Crystal record: ZrAgGa (I4mm)

This crystal was derived from ZrAgAl (I4mm) by replacing Al by Ga.

The geometry is from r2SCAN (our DFT code, 500 eV cutoff) under symmetry constraints. Values from the hybrid HSE06 (our DFT code) follow a separate relaxation.

Computing times, on virtual CPUs of a shared AMD EPYC server
Method | k-points | One run
r2SCAN (our DFT code) | 12×12×12 | 60 s on 1 CPU
OFR2 (VASP) | 12×12×12 | not given
r2SCAN+D3(BJ)-ATM (our DFT code) | 12×12×12 | 42 s on 1 CPU
HSE06 (our DFT code) | 10×10×10 | 60 s on 4 CPUs
HISS (our DFT code) | 10×10×10 | 60 s on 4 CPUs
One run is the wall time to compute the 3-atom cell from scratch, at fixed geometry with those k-points, plus any analysis of its bands, orbitals and charges, which differs between methods.

The plasma energy is the unscreened one, from the bands' slopes on the Fermi surface, which was sampled on a fine grid of its own, and not on the k-mesh. It is not the plasmon's energy, which is shifted by transitions between bands. Among metals that have been measured, Drude fits to optical data mostly come within 10% of such values for simple and noble metals. They are up to about 40% lower for transition metals and their compounds, and lower still for strongly correlated ones. The mean over directions is a root mean square. The resistivity is only the part that phonons cause in a perfect, ordered crystal, by the Boltzmann equation with harmonic phonons and no thermal expansion. In tests, half of 74 compounds measured 1.1 to 2 times r2SCAN's value, or 1.2 to 2.1 times PBEsol's, in part from their defects. A quarter measured more, carbides often several times as much, and a few about a third less than was computed. The mean over directions is the inverse of the mean conductivity, and is near a polycrystal's value. HSE06 tends to make a metal's bands too wide and its moments too large, so a GGA is often nearer to measurement.

The crystal is tetragonal (I4mm). Its primitive cell in POSCAR format:
ZrAgGa
1.0
0 -3.0636 0
-3.0636 0 0
1.5318 -1.5318 -5.7912
Ga Zr Ag
1 1 1
Direct
0.6631 0.3369 0.6738
0.0018 0.9982 0.9963
0.3116 0.6884 0.3769

At 0 K, r2SCAN finds no imaginary vibration in a supercell of 192 atoms.

Method | Formation energy (eV/atom) | Volume per atom (Å³) | Resistivity from phonons at 300 K (mean over directions), in μΩ cm | Drude plasma energy (mean over directions), in eV
r2SCAN | −0.266 | 18.12 | 16.9 | 4.33
HSE06 | −0.277 | 18.27 | n/a | n/a

It has no band gap in r2SCAN, and the states at the Fermi level are mainly Zr d. It has none in HSE06 or HISS either.